Relaxed structures: PtSeTe

In PtSeTe, a fraction x of the Pt atoms was replaced by Ge. Every composition used one cell of 12 atoms with 4 of these sites, and the atoms and the lattice relaxed.

PtSeTe (P21/m), relaxed in rVV10:
{"group": "P2_1/m", "cell": {"a": 5.303, "b": 3.987, "c": 6.879, "beta": 90.75}, "sites": [["Pt", "2e", 0.0057, 0.25, 0.2417], ["Se", "2e", 0.2515, 0.75, 0.0828], ["Te", "2e", 0.2595, 0.25, 0.59]]}

PtSeTe (P21/m), relaxed in r2SCAN+rVV10:
{"group": "P2_1/m", "cell": {"a": 5.239, "b": 3.903, "c": 6.732, "beta": 90.5}, "sites": [["Pt", "2e", 0.0053, 0.25, 0.2417], ["Se", "2e", 0.2489, 0.75, 0.0822], ["Te", "2e", 0.2577, 0.25, 0.5885]]}

Pt3GeSe4Te4 (Cm), relaxed in r2SCAN+rVV10:
{"group": "Cm", "cell": {"a": 11.133, "b": 7.704, "c": 8.632, "beta": 129.51}, "sites": [["Ge", "2a", 0.2339, 0.5, 0.2319], ["Pt", "2a", 0.245, 0, 0.2416], ["Pt", "4b", 0.0066, 0.2501, 0.7576], ["Se", "2a", 0.2031, 0, 0.9157], ["Se", "2a", 0.204, 0.5, 0.9143], ["Se", "4b", 0.0415, 0.2439, 0.0793], ["Te", "2a", 0.2947, 0, 0.5872], ["Te", "2a", 0.2953, 0.5, 0.6022], ["Te", "4b", 0.4639, 0.2445, 0.4167]]}

PtGeSe2Te2 (P-1), relaxed in r2SCAN+rVV10 (doubtful: it relaxed to a cell whose proportions differ from the given one's by over 8%):
{"group": "P-1", "cell": {"a": 7.042, "b": 7.067, "c": 7.576, "alpha": 105.04, "beta": 105.68, "gamma": 114.95}, "sites": [["Ge", "2i", 0.2501, 0.2658, 0.7655], ["Pt", "2i", 0.2461, 0.2438, 0.2429], ["Se", "2i", 0.0367, 0.8031, 0.0803], ["Se", "2i", 0.473, 0.713, 0.9206], ["Te", "2i", 0.0526, 0.7862, 0.5973], ["Te", "2i", 0.457, 0.7007, 0.4161]]}

GeSeTe (P21/m), relaxed in rVV10:
{"group": "P2_1/m", "cell": {"a": 6.144, "b": 3.983, "c": 7.222, "beta": 103.15}, "sites": [["Ge", "2e", 0.0054, 0.25, 0.2041], ["Se", "2e", 0.2491, 0.25, 0.9506], ["Te", "2e", 0.3235, 0.75, 0.4769]]}
